Crystal record: Mg3NiF8 (P2/m)

The starting structure is that of MgF2 (P4_2/mnm), with 1/4 of the Mg replaced by Ni in one ordered arrangement.

Method
Structure relaxed by PBEsol in the program VASP.

Computing times, on virtual CPUs of a shared server
Method | k-points | One run
PBEsol (VASP) | 5×8×3 | not given
MS2 (GPAW) | 5×8×3 | 8.1 min on 8 CPUs
HSE06 (VASP) | 3×4×2 | not given
One run is the wall time to compute the 12-atom cell from scratch, at fixed geometry with those k-points, plus any analysis of its bands, orbitals and charges, which differs between methods.

PBEsol often misses the gap of magnetic compounds like this one. The spins were started parallel, and another order may lie lower.

Structure
The crystal is monoclinic (P2/m). Its primitive cell in POSCAR format:
Mg3NiF8
1.0
-4.6256 0 -0.009
0 -3.06 0
0.0179 0 9.2517
F Mg Ni
8 3 1
Direct
0.6964 0 0.4021
0.1955 0.5 0.3484
0.3036 0 0.5979
0.8045 0.5 0.6516
0.6976 0 0.9012
0.1965 0.5 0.8473
0.3024 0 0.0988
0.8035 0.5 0.1527
0.5 0.5 0.5
0.0017 0 0.7495
0.9983 0 0.2505
0.5 0.5 0

Mg has 6 F at 1.98 to 2.00 Å; Ni has 6 F at 1.99 to 2.00 Å.

Properties
Formation energy (eV/atom): PBEsol gives −3.086

Stability
At 0 K, local-orbital revPBE in the program SIESTA finds no imaginary vibration at the zone centre, though the machine-learned potential PET-OMat-S finds it unstable against strain.